Computed properties of Ni3Zn3Ga2 (Pmmm)

Ni3Zn3Ga2 was built from Ni3Cu3Ga2 (Pmmm) by replacing Cu by Zn.

Method
The geometry is from r2SCAN (our DFT code, 500 eV cutoff) under symmetry constraints. Values from the hybrid HSE06 (our DFT code), PBEsol (our DFT code) and the machine-learned potential MACE-MPA-0 follow a separate relaxation.

Computing times, on virtual CPUs of a shared AMD EPYC server
Method | k-points | One run
r2SCAN (our DFT code) | 10×9×5 | 67 s on 1 CPU
PBEsol (our DFT code) | 10×9×5 | 45 s on 1 CPU
r2SCAN+rVV10 (our DFT code) | 10×9×5 | 61 s on 4 CPUs
HSE06 (our DFT code) | 8×7×4 | 51 s on 4 CPUs
MACE-MPA-0 | n/a | under 1 s on 1 CPU
PBEsol+DMFT (w2dynamics) | 10×10×6 | not given
One run is the wall time to compute the 8-atom cell from scratch, at fixed geometry with those k-points, plus any analysis of its bands, orbitals and charges, which differs between methods. DMFT's k-points and times are for primitive cells, which can have fewer atoms, and one run covers its bands and all the iterations of its loop.

The properties listed below are for a state with no moment on Ni. HSE06 tends to make a metal's bands too wide and its moments too large, so a GGA is often nearer to measurement. The density of states is a broadened average over interpolated bands, and can be 20% or more from the value at the Fermi level itself.

Structure
The crystal is orthorhombic (Pmmm). Its primitive cell in POSCAR format:
Ni3Zn3Ga2
1.0
3.7951 0 0
0 3.8518 0
0 0 6.7701
Ni Zn Ga
3 3 2
Direct
0 0 0
0 0 0.5
0.5 0.5 0
0.5 0.5 0.5
0 0.5 0.2384
0 0.5 0.7616
0.5 0 0.2331
0.5 0 0.7669

Properties
Property | r2SCAN | HSE06 | PBEsol | MACE-MPA-0
Formation energy (eV/atom) | −0.222 | −0.262 | −0.254 | −0.233
Volume per atom (Å³) | 12.37 | 12.63 | 12.26 | 12.85
Bulk modulus (GPa) | 147 | 134 | 148 | 128
Density of states at E_F (states/eV per atom) | 0.43 | 0.29 | 0.44 | n/a
Shear modulus (GPa) | 43 | 48 | 44 | 41
Debye temperature from elasticity (K) | 323 | 342 | 328 | 320
Highest phonon at Γ (cm⁻¹) | n/a | n/a | 253 | 225

It has no band gap in r2SCAN, and the states at the Fermi level are mainly Ni d and Ga p. It has none in HSE06 either. SOGGA11 in the program VASP disagrees on the volume per atom, giving 13.82 Å³. Dynamical mean-field theory (PBEsol+DMFT in w2dynamics; U = 8.5 eV and J = 0.93 eV on Ni d) describes the paramagnet at 600 K. Such results depend on U and J. The paramagnet is a Fermi liquid. It has a mass enhancement of 1.2 and no large unscreened d moment.

Stability
At 0 K, PBEsol finds no imaginary vibration at the zone centre.